Tetragonal CsLiTeO4 from first principles

This crystal was modelled from CsLiWO4 (I-4) by replacing W by Te.

Method
Structure relaxed by PBE in the program VASP. Also run on that structure: the hybrid HSE06@PBE (GPAW). Relaxed separately: the machine-learned potential PET-MAD-S 1.6 and r2SCAN (VASP).

Spin-orbit coupling is left out of the properties listed below, though the crystal holds Te.

Structure
data_CsLiTeO4
_symmetry_space_group_name_H-M 'I-4'
_symmetry_Int_Tables_number 82
_cell_length_a 6.033
_cell_length_b 6.033
_cell_length_c 8.212
_cell_angle_alpha 90
_cell_angle_beta 90
_cell_angle_gamma 90
loop_
_atom_site_label
_atom_site_fract_x
_atom_site_fract_y
_atom_site_fract_z
Li1 0 0.5 0.25
O1 0.091 0.2324 0.3702
Cs1 0 0 0
Te1 0 0 0.5

Te has 4 O at 1.84 Å.

Stability
At 0 K, PBE finds no imaginary vibration at the zone centre.

Properties
Property | Method and value
Band gap (eV) | PBE gives 2.85, HSE06@PBE gives 4.66, r2SCAN gives 3.69
Formation energy (eV/atom) | PBE gives −1.476, r2SCAN gives −1.619
Volume per atom (Å³) | PBE gives 21.35, PET-MAD-S 1.6 gives 20.51, r2SCAN gives 20.45
Mean static permittivity | PBE gives 5.9
Bulk modulus (GPa) | PBE gives 23, PET-MAD-S 1.6 gives 28
Harmonic-mean electron mass (m_e) | PBE gives 0.775, r2SCAN gives 0.722
Harmonic-mean hole mass (m_e) | PBE gives 2.83, r2SCAN gives 2.70
Mean electronic permittivity | PBE gives 2.60
Shear modulus (GPa) | PBE gives 11, PET-MAD-S 1.6 gives 12
Highest TO phonon at Γ (cm⁻¹) | PBE gives 770, PET-MAD-S 1.6 gives 821

In PBE the gap is direct; the valence edge is mainly O p.

Computing times, on virtual CPUs of a shared server
Method | k-points | One run
PBE (VASP) | 5×5×5 | not given
r2SCAN (VASP) | 5×5×5 | not given
HSE06@PBE (GPAW) | 3×3×3 | 75 s on 2 CPUs
PET-MAD-S 1.6 | n/a | under 1 s on 1 CPU
One run is the wall time to compute the 7-atom cell from scratch, at fixed geometry with those k-points, plus any analysis of its bands, orbitals and charges, which differs between methods.